Relaxed structures: In6AlP6As

In In6AlP6As, one In atom in 18 (site 1 of 6) was replaced by Zn, Ga or Sn. All runs used one cell of 42 atoms, in which the atoms and the lattice relaxed.

In6AlP6As (R3m), relaxed in r2SCAN+D3(BJ):
{"group": "R3m", "cell": {"a": 4.132, "c": 70.987}, "sites": [["Al", "3a", 0, 0, 0.1424], ["As", "3a", 0, 0, 0.2495], ["In", "3a", 0, 0, 0.0011], ["In", "3a", 0, 0, 0.2864], ["In", "3a", 0, 0, 0.4304], ["In", "3a", 0, 0, 0.5691], ["In", "3a", 0, 0, 0.7158], ["In", "3a", 0, 0, 0.8544], ["P", "3a", 0, 0, 0.1092], ["P", "3a", 0, 0, 0.3946], ["P", "3a", 0, 0, 0.5333], ["P", "3a", 0, 0, 0.6799], ["P", "3a", 0, 0, 0.8183], ["P", "3a", 0, 0, 0.9653]]}

In6AlP6As (R3m), relaxed in HSE12:
{"group": "R3m", "cell": {"a": 4.14, "c": 71.088}, "sites": [["Al", "3a", 0, 0, 0.1423], ["As", "3a", 0, 0, 0.2495], ["In", "3a", 0, 0, 0.0011], ["In", "3a", 0, 0, 0.2865], ["In", "3a", 0, 0, 0.4304], ["In", "3a", 0, 0, 0.5691], ["In", "3a", 0, 0, 0.7158], ["In", "3a", 0, 0, 0.8545], ["P", "3a", 0, 0, 0.1092], ["P", "3a", 0, 0, 0.3946], ["P", "3a", 0, 0, 0.5334], ["P", "3a", 0, 0, 0.6799], ["P", "3a", 0, 0, 0.8184], ["P", "3a", 0, 0, 0.9653]]}

In6AlP6As (R3m), relaxed in HSE06:
{"group": "R3m", "cell": {"a": 4.149, "c": 71.236}, "sites": [["Al", "3a", 0, 0, 0.8577], ["As", "3a", 0, 0, 0.7505], ["In", "3a", 0, 0, 0.1455], ["In", "3a", 0, 0, 0.2842], ["In", "3a", 0, 0, 0.4309], ["In", "3a", 0, 0, 0.5696], ["In", "3a", 0, 0, 0.7135], ["In", "3a", 0, 0, 0.9989], ["P", "3a", 0, 0, 0.0347], ["P", "3a", 0, 0, 0.1816], ["P", "3a", 0, 0, 0.32], ["P", "3a", 0, 0, 0.4667], ["P", "3a", 0, 0, 0.6054], ["P", "3a", 0, 0, 0.8908]]}

Zn substituting for In (site 1 of 6) in In6AlP6As (R3m), 1 in 18, relaxed in r2SCAN:
42
Lattice="0.0004 7.1449 -0.0001 -6.1879 3.5722 0.0001 2.0625 1.1908 23.7559" pbc="T T T"
In -2.063 3.572 0.137
Zn -4.125 7.145 0.106
In 0 7.145 0.137
P -4.125 4.886 0.888
P -6.081 8.274 0.888
P -2.169 8.274 0.888
In -4.125 4.774 3.419
In 0.01 4.758 3.419
In -2.072 8.33 3.419
P -0.007 2.377 4.333
P -2.055 5.95 4.333
P -4.125 9.535 4.333
In -0.002 2.38 6.871
In -2.06 5.952 6.871
In -4.125 9.529 6.871
P -2.063 3.572 7.768
P -4.125 7.145 7.762
P 0 7.145 7.768
Al -2.063 3.572 10.12
Al -4.125 7.145 10.116
Al 0 7.145 10.12
P -4.125 4.764 10.802
P 0.001 4.763 10.802
P -2.063 8.335 10.805
In -4.125 4.764 13.365
In 0.001 4.763 13.365
In -2.063 8.335 13.369
P 0.001 2.382 14.265
P -2.062 5.952 14.265
P -4.126 9.527 14.265
In 0.001 2.382 16.806
In -2.063 5.952 16.806
In -4.127 9.527 16.806
As -2.063 3.568 17.842
As -4.122 7.146 17.842
As -0.004 7.147 17.842
In -2.062 3.53 20.508
In -4.088 7.166 20.508
In -0.037 7.166 20.508
P -4.125 4.763 21.315
P 0 4.763 21.315
P -2.062 8.336 21.456

Zn substituting for In (site 1 of 6) in In6AlP6As (R3m), 1 in 18, relaxed in PBEsol (doubtful: it relaxed to a cell whose proportions differ from the given one's by over 8%):
42
Lattice="0.0005 7.1128 -0.0001 -6.1601 3.5559 0.0001 2.0532 1.1854 23.6466" pbc="T T T"
In -2.053 3.556 0.142
Zn -4.106 7.113 0.109
In 0.001 7.113 0.142
P -4.107 4.871 0.88
P -6.048 8.233 0.88
P -2.166 8.233 0.88
In 0.01 4.737 3.4
In -4.106 4.752 3.4
In -2.062 8.293 3.4
P -0.007 2.367 4.309
P -2.046 5.923 4.309
P -4.106 9.492 4.309
In -0.002 2.369 6.836
In -2.051 5.925 6.836
In -4.107 9.486 6.836
P -2.054 3.556 7.727
P -4.107 7.112 7.72
P 0 7.113 7.727
Al -2.053 3.556 10.078
Al -4.106 7.113 10.073
Al 0 7.113 10.077
P -4.107 4.742 10.75
P 0.001 4.742 10.75
P -2.054 8.298 10.752
In -4.107 4.742 13.301
In 0.001 4.741 13.301
In -2.053 8.298 13.305
P 0.001 2.371 14.196
P -2.053 5.925 14.196
P -4.108 9.484 14.196
In 0.001 2.372 16.726
In -2.054 5.925 16.726
In -4.109 9.484 16.726
As -2.054 3.552 17.767
As -4.104 7.114 17.766
As -0.004 7.114 17.766
In -2.053 3.512 20.42
In -4.068 7.135 20.42
In -0.037 7.135 20.42
P -4.107 4.742 21.224
P 0 4.742 21.223
P -2.053 8.298 21.373

Zn substituting for In (site 1 of 6) in In6AlP6As (R3m), 1 in 18, relaxed in r2SCAN+D3(BJ):
42
Lattice="0.0004 7.1116 -0.0001 -6.159 3.5555 0.0001 2.0528 1.1852 23.6513" pbc="T T T"
In -2.053 3.556 0.137
Zn -4.106 7.111 0.105
In 0 7.112 0.137
P -4.106 4.866 0.882
P -6.051 8.234 0.882
P -2.161 8.234 0.882
In 0.01 4.736 3.402
In -4.106 4.752 3.402
In -2.062 8.291 3.402
P -0.007 2.366 4.313
P -2.045 5.922 4.313
P -4.106 9.491 4.313
In -0.002 2.369 6.84
In -2.05 5.925 6.84
In -4.106 9.485 6.84
P -2.053 3.555 7.735
P -4.106 7.111 7.728
P 0 7.112 7.735
Al -2.053 3.555 10.078
Al -4.105 7.112 10.074
Al 0 7.112 10.078
P -4.106 4.741 10.753
P 0.001 4.741 10.753
P -2.053 8.296 10.756
In -4.106 4.741 13.305
In 0.001 4.741 13.304
In -2.053 8.296 13.308
P 0.001 2.371 14.202
P -2.053 5.924 14.202
P -4.107 9.483 14.202
In 0.001 2.371 16.732
In -2.053 5.924 16.732
In -4.108 9.483 16.732
As -2.053 3.551 17.767
As -4.103 7.113 17.766
As -0.004 7.113 17.767
In -2.053 3.513 20.418
In -4.068 7.133 20.418
In -0.037 7.133 20.418
P -4.106 4.741 21.222
P 0 4.741 21.222
P -2.053 8.297 21.366

Zn substituting for In (site 1 of 6) in In6AlP6As (R3m), 1 in 18, relaxed in HSE06:
42
Lattice="0.0007 7.1503 -0.0001 -6.1927 3.5745 0.0001 2.064 1.1917 23.7132" pbc="T T T"
In -2.063 3.575 0.135
Zn -4.127 7.15 0.102
In 0.001 7.151 0.135
P -4.128 4.874 0.892
P -6.099 8.287 0.892
P -2.157 8.288 0.892
In -4.128 4.776 3.421
In 0.009 4.763 3.421
In -2.071 8.338 3.421
P -0.005 2.38 4.326
P -2.058 5.955 4.326
P -4.128 9.54 4.326
In -0.001 2.382 6.863
In -2.062 5.957 6.863
In -4.128 9.536 6.863
P -4.128 7.15 7.746
P -2.064 3.575 7.751
P 0.001 7.15 7.751
Al -2.064 3.575 10.105
Al -4.128 7.15 10.102
Al 0 7.15 10.105
P -4.129 4.767 10.786
P 0 4.766 10.786
P -2.064 8.341 10.788
In -4.129 4.767 13.348
In 0 4.766 13.348
In -2.064 8.341 13.35
P 0 2.383 14.236
P -2.064 5.957 14.236
P -4.129 9.534 14.236
In 0 2.384 16.779
In -2.064 5.957 16.779
In -4.129 9.534 16.779
As -2.065 3.572 17.802
As -4.127 7.151 17.802
As -0.002 7.151 17.802
In -2.064 3.536 20.462
In -4.095 7.169 20.462
In -0.033 7.169 20.462
P -4.129 4.766 21.274
P 0 4.766 21.274
P -2.064 8.341 21.395

Ga substituting for In (site 1 of 6) in In6AlP6As (R3m), 1 in 18, relaxed in r2SCAN:
42
Lattice="0.0003 7.162 -0.0001 -6.2026 3.5807 0.0001 2.0674 1.1936 23.6765" pbc="T T T"
In -2.067 3.581 0.08
Ga -4.135 7.162 0.088
In 0 7.162 0.08
P -4.135 4.899 0.88
P -6.095 8.293 0.88
P -2.175 8.293 0.88
In -4.135 4.8 3.437
In 0.022 4.762 3.437
In -2.089 8.343 3.437
P -0.016 2.378 4.314
P -2.051 5.959 4.314
P -4.135 9.568 4.314
In -0.004 2.385 6.865
In -2.063 5.965 6.865
In -4.135 9.555 6.865
P -2.068 3.58 7.746
P -4.135 7.162 7.733
P 0 7.162 7.746
Al -2.067 3.58 10.105
Al -4.134 7.162 10.097
Al 0 7.162 10.105
P -4.135 4.776 10.773
P 0.001 4.774 10.773
P -2.068 8.355 10.778
In -4.135 4.775 13.344
In 0.001 4.774 13.344
In -2.068 8.355 13.351
P 0.002 2.388 14.228
P -2.067 5.965 14.228
P -4.137 9.551 14.228
In 0.005 2.39 16.776
In -2.068 5.962 16.776
In -4.14 9.552 16.776
As -2.068 3.57 17.767
As -4.126 7.167 17.766
As -0.009 7.167 17.767
In -2.067 3.553 20.396
In -4.111 7.176 20.396
In -0.024 7.176 20.396
P -4.135 4.774 21.216
P 0 4.775 21.216
P -2.067 8.355 21.373

Ga substituting for In (site 1 of 6) in In6AlP6As (R3m), 1 in 18, relaxed in PBEsol (doubtful: it relaxed to a cell whose proportions differ from the given one's by over 8%):
42
Lattice="0.0005 7.133 -0.0001 -6.1776 3.566 0.0001 2.0589 1.1887 23.5678" pbc="T T T"
In -2.059 3.566 0.083
Ga -4.118 7.133 0.091
In 0.001 7.133 0.083
P -4.118 4.876 0.878
P -6.073 8.261 0.878
P -2.164 8.261 0.878
In 0.022 4.743 3.422
In -4.118 4.78 3.422
In -2.08 8.31 3.423
P -0.016 2.369 4.294
P -2.043 5.935 4.294
P -4.118 9.529 4.294
In -0.005 2.375 6.833
In -2.054 5.941 6.833
In -4.118 9.516 6.833
P -2.06 3.566 7.708
P -4.118 7.133 7.693
P 0 7.133 7.708
Al -2.059 3.566 10.064
Al -4.118 7.133 10.054
Al 0 7.133 10.064
P -4.118 4.756 10.721
P 0.001 4.755 10.721
P -2.06 8.321 10.726
In -4.118 4.756 13.279
In 0.001 4.755 13.279
In -2.06 8.321 13.288
P 0.002 2.379 14.159
P -2.059 5.94 14.159
P -4.121 9.513 14.159
In 0.005 2.38 16.694
In -2.059 5.937 16.694
In -4.124 9.513 16.694
As -2.06 3.555 17.686
As -4.11 7.137 17.686
As -0.009 7.138 17.686
In -2.059 3.538 20.306
In -4.094 7.147 20.305
In -0.024 7.147 20.306
P -4.118 4.755 21.121
P 0 4.755 21.121
P -2.059 8.322 21.275

Ga substituting for In (site 1 of 6) in In6AlP6As (R3m), 1 in 18, relaxed in r2SCAN+D3(BJ):
42
Lattice="0.0004 7.1293 -0.0001 -6.1744 3.5644 0.0001 2.0579 1.1881 23.5727" pbc="T T T"
In -2.058 3.564 0.081
Ga -4.116 7.129 0.088
In 0 7.129 0.081
P -4.116 4.877 0.876
P -6.067 8.255 0.876
P -2.165 8.255 0.876
In 0.022 4.741 3.421
In -4.116 4.777 3.421
In -2.079 8.305 3.421
P -0.016 2.367 4.296
P -2.042 5.932 4.296
P -4.116 9.524 4.296
In -0.004 2.374 6.835
In -2.053 5.938 6.835
In -4.116 9.511 6.835
P -2.058 3.564 7.714
P -4.116 7.129 7.7
P 0 7.129 7.714
Al -2.058 3.564 10.063
Al -4.115 7.129 10.054
Al 0 7.13 10.063
P -4.116 4.754 10.723
P 0.001 4.752 10.723
P -2.059 8.317 10.729
In -4.116 4.754 13.283
In 0.001 4.752 13.283
In -2.059 8.317 13.291
P 0.002 2.377 14.165
P -2.057 5.937 14.165
P -4.119 9.508 14.165
In 0.005 2.379 16.701
In -2.058 5.934 16.701
In -4.122 9.509 16.701
As -2.059 3.554 17.691
As -4.107 7.134 17.69
As -0.009 7.134 17.691
In -2.058 3.536 20.307
In -4.091 7.143 20.307
In -0.024 7.143 20.307
P -4.116 4.753 21.124
P 0 4.753 21.124
P -2.058 8.317 21.281

Ga substituting for In (site 1 of 6) in In6AlP6As (R3m), 1 in 18, relaxed in HSE12:
42
Lattice="0.0001 7.1454 0 -6.1881 3.5726 0 2.063 1.1911 23.6103" pbc="T T T"
In -2.063 3.573 0.081
Ga -4.125 7.145 0.087
In 0 7.145 0.081
P -4.125 4.881 0.88
P -6.086 8.277 0.88
P -2.164 8.277 0.88
In -4.125 4.787 3.43
In 0.021 4.752 3.43
In -2.083 8.324 3.43
P -0.015 2.373 4.302
P -2.048 5.946 4.302
P -4.125 9.544 4.302
In -0.004 2.38 6.846
In -2.058 5.952 6.846
In -4.125 9.532 6.846
P -2.062 3.572 7.719
P -4.125 7.146 7.707
P 0 7.146 7.719
Al -2.063 3.572 10.076
Al -4.125 7.146 10.068
Al 0 7.146 10.076
P -4.125 4.765 10.747
P 0.001 4.763 10.747
P -2.063 8.336 10.752
In -4.125 4.765 13.309
In 0.001 4.763 13.309
In -2.063 8.336 13.316
P 0.002 2.383 14.187
P -2.062 5.952 14.187
P -4.128 9.529 14.187
In 0.005 2.385 16.728
In -2.062 5.949 16.728
In -4.13 9.53 16.728
As -2.063 3.563 17.715
As -4.117 7.15 17.714
As -0.008 7.15 17.715
In -2.062 3.547 20.339
In -4.103 7.158 20.339
In -0.022 7.158 20.339
P -4.125 4.764 21.157
P 0 4.764 21.157
P -2.063 8.336 21.303

Ga substituting for In (site 1 of 6) in In6AlP6As (R3m), 1 in 18, relaxed in HSE06:
42
Lattice="0.0001 7.16 0 -6.2008 3.58 0 2.0672 1.1935 23.6603" pbc="T T T"
In -2.067 3.58 0.081
Ga -4.134 7.16 0.089
In 0 7.16 0.081
P -4.134 4.891 0.883
P -6.099 8.294 0.883
P -2.169 8.294 0.883
In -4.134 4.797 3.438
In 0.021 4.761 3.438
In -2.087 8.341 3.438
P -0.015 2.378 4.312
P -2.052 5.958 4.312
P -4.134 9.564 4.312
In -0.004 2.384 6.862
In -2.062 5.964 6.862
In -4.134 9.552 6.862
P -2.067 3.58 7.737
P -4.133 7.16 7.725
P 0 7.16 7.737
Al -2.067 3.579 10.097
Al -4.133 7.16 10.089
Al 0 7.16 10.097
P -4.134 4.774 10.768
P 0.001 4.773 10.768
P -2.068 8.353 10.772
In -4.134 4.774 13.335
In 0.001 4.773 13.335
In -2.068 8.353 13.342
P 0.002 2.388 14.216
P -2.066 5.964 14.216
P -4.136 9.549 14.216
In 0.005 2.39 16.762
In -2.067 5.961 16.762
In -4.139 9.55 16.762
As -2.067 3.57 17.752
As -4.125 7.165 17.751
As -0.008 7.165 17.752
In -2.067 3.554 20.382
In -4.111 7.173 20.382
In -0.022 7.173 20.382
P -4.134 4.773 21.203
P 0 4.773 21.203
P -2.067 8.353 21.35

Sn substituting for In (site 1 of 6) in In6AlP6As (R3m), 1 in 18, relaxed in r2SCAN:
42
Lattice="-0.0025 7.2218 -0.0012 -6.253 3.613 0.0012 2.0768 1.1991 23.7483" pbc="T T T"
In -2.088 3.61 0.052
Sn -4.173 7.221 0.11
In -0.006 7.22 0.051
P -2.066 8.438 0.95
P -4.17 4.786 0.953
P -0.028 4.83 0.952
In -4.173 4.813 3.534
In -0.006 4.812 3.533
In -2.093 8.423 3.532
P -0.005 2.405 4.367
P -2.09 6.017 4.368
P -4.175 9.628 4.368
In -0.005 2.405 6.934
In -2.092 6.016 6.935
In -4.176 9.627 6.935
P -2.089 3.609 7.781
P -4.175 7.22 7.785
P -0.006 7.22 7.78
Al -2.088 3.61 10.147
Al -0.006 7.22 10.146
Al -4.173 7.222 10.15
P -4.172 4.814 10.802
P -0.005 4.814 10.801
P -2.088 8.425 10.8
In -4.173 4.814 13.377
In -0.005 4.813 13.376
In -2.089 8.425 13.376
P -0.002 2.407 14.242
P -2.088 6.017 14.241
P -4.174 9.629 14.241
In -0.001 2.407 16.789
In -2.088 6.016 16.788
In -4.175 9.63 16.788
As -2.086 3.607 17.768
As -4.168 7.225 17.771
As -0.007 7.223 17.767
In -2.089 3.619 20.395
In -4.18 7.217 20.398
In 0.002 7.215 20.394
P -4.172 4.814 21.26
P -0.005 4.813 21.259
P -2.087 8.426 21.281

Sn substituting for In (site 1 of 6) in In6AlP6As (R3m), 1 in 18, relaxed in PBEsol (doubtful: it relaxed to a cell whose proportions differ from the given one's by over 8%):
42
Lattice="-0.0043 7.1919 -0.0021 -6.2262 3.5997 0.0021 2.062 1.1905 23.6388" pbc="T T T"
In -2.082 3.595 0.053
Sn -4.158 7.192 0.106
In -0.009 7.189 0.051
P -2.061 8.402 0.949
P -4.152 4.769 0.953
P -0.028 4.809 0.951
In -4.158 4.795 3.521
In -0.008 4.79 3.519
In -2.091 8.385 3.517
P -0.008 2.393 4.347
P -2.083 5.991 4.35
P -4.161 9.589 4.35
In -0.01 2.393 6.903
In -2.088 5.99 6.905
In -4.163 9.586 6.905
P -2.083 3.593 7.744
P -4.162 7.19 7.747
P -0.011 7.188 7.742
Al -2.082 3.594 10.107
Al -4.159 7.191 10.111
Al -0.01 7.189 10.105
P -0.008 4.793 10.748
P -2.082 8.39 10.746
P -4.157 4.793 10.751
In -4.158 4.793 13.313
In -0.009 4.791 13.311
In -2.085 8.389 13.31
P -0.005 2.395 14.173
P -2.083 5.992 14.171
P -4.16 9.589 14.171
In -0.005 2.395 16.706
In -2.084 5.99 16.706
In -4.162 9.589 16.706
As -2.08 3.592 17.686
As -4.154 7.194 17.69
As -0.011 7.192 17.684
In -2.084 3.603 20.303
In -4.167 7.187 20.307
In -0.003 7.183 20.301
P -4.158 4.793 21.165
P -0.009 4.792 21.162
P -2.082 8.39 21.177

Sn substituting for In (site 1 of 6) in In6AlP6As (R3m), 1 in 18, relaxed in r2SCAN+D3(BJ):
42
Lattice="-0.0022 7.189 -0.0011 -6.2248 3.5964 0.0011 2.0678 1.1939 23.6373" pbc="T T T"
In -0.005 7.187 0.05
In -2.079 3.593 0.051
Sn -4.154 7.189 0.115
P -4.151 4.762 0.949
P -0.029 4.808 0.947
P -2.055 8.401 0.946
In -4.154 4.792 3.517
In -0.005 4.791 3.516
In -2.083 8.384 3.515
P -0.004 2.394 4.346
P -2.08 5.99 4.348
P -4.156 9.584 4.348
In -0.005 2.394 6.902
In -2.082 5.989 6.903
In -4.157 9.583 6.903
P -2.079 3.593 7.745
P -4.156 7.188 7.748
P -0.006 7.187 7.744
Al -2.078 3.593 10.102
Al -4.154 7.189 10.106
Al -0.005 7.188 10.101
P -4.153 4.792 10.749
P -0.004 4.792 10.748
P -2.078 8.387 10.747
In -4.154 4.792 13.312
In -0.005 4.791 13.311
In -2.08 8.386 13.311
P -0.002 2.396 14.174
P -2.079 5.99 14.173
P -4.155 9.585 14.173
In -0.001 2.396 16.709
In -2.079 5.988 16.709
In -4.156 9.586 16.709
As -2.077 3.59 17.687
As -4.149 7.192 17.689
As -0.007 7.19 17.686
In -2.079 3.601 20.301
In -4.16 7.185 20.304
In 0.001 7.183 20.3
P -4.153 4.792 21.16
P -0.004 4.791 21.159
P -2.078 8.387 21.186

Sn substituting for In (site 1 of 6) in In6AlP6As (R3m), 1 in 18, relaxed in HSE06:
42
Lattice="-0.0045 7.2101 -0.0012 -6.2419 3.6089 0.0012 2.0724 1.1965 23.7735" pbc="T T T"
In -2.086 3.602 0.057
Sn -4.171 7.209 0.097
In -0.01 7.209 0.056
P -4.162 4.782 0.959
P -0.026 4.82 0.957
P -2.069 8.422 0.957
In -4.167 4.807 3.531
In -0.007 4.805 3.53
In -2.091 8.409 3.529
P -0.005 2.401 4.374
P -2.087 6.008 4.377
P -4.169 9.614 4.377
In -0.005 2.401 6.937
In -2.09 6.008 6.939
In -4.171 9.612 6.939
P -2.086 3.604 7.79
P -4.168 7.21 7.794
P -0.008 7.208 7.788
Al -2.085 3.604 10.155
Al -4.168 7.21 10.159
Al -0.008 7.208 10.154
P -4.165 4.807 10.82
P -0.006 4.806 10.819
P -2.088 8.412 10.818
In -4.165 4.808 13.393
In -0.005 4.806 13.391
In -2.087 8.412 13.39
P -0.002 2.403 14.257
P -2.084 6.01 14.257
P -4.166 9.615 14.257
In -0.004 2.402 16.806
In -2.087 6.007 16.805
In -4.169 9.614 16.805
As -2.084 3.604 17.786
As -4.164 7.213 17.787
As -0.007 7.21 17.785
In -2.086 3.615 20.418
In -4.176 7.206 20.419
In 0.002 7.202 20.417
P -4.165 4.808 21.288
P -0.005 4.805 21.287
P -2.086 8.413 21.29
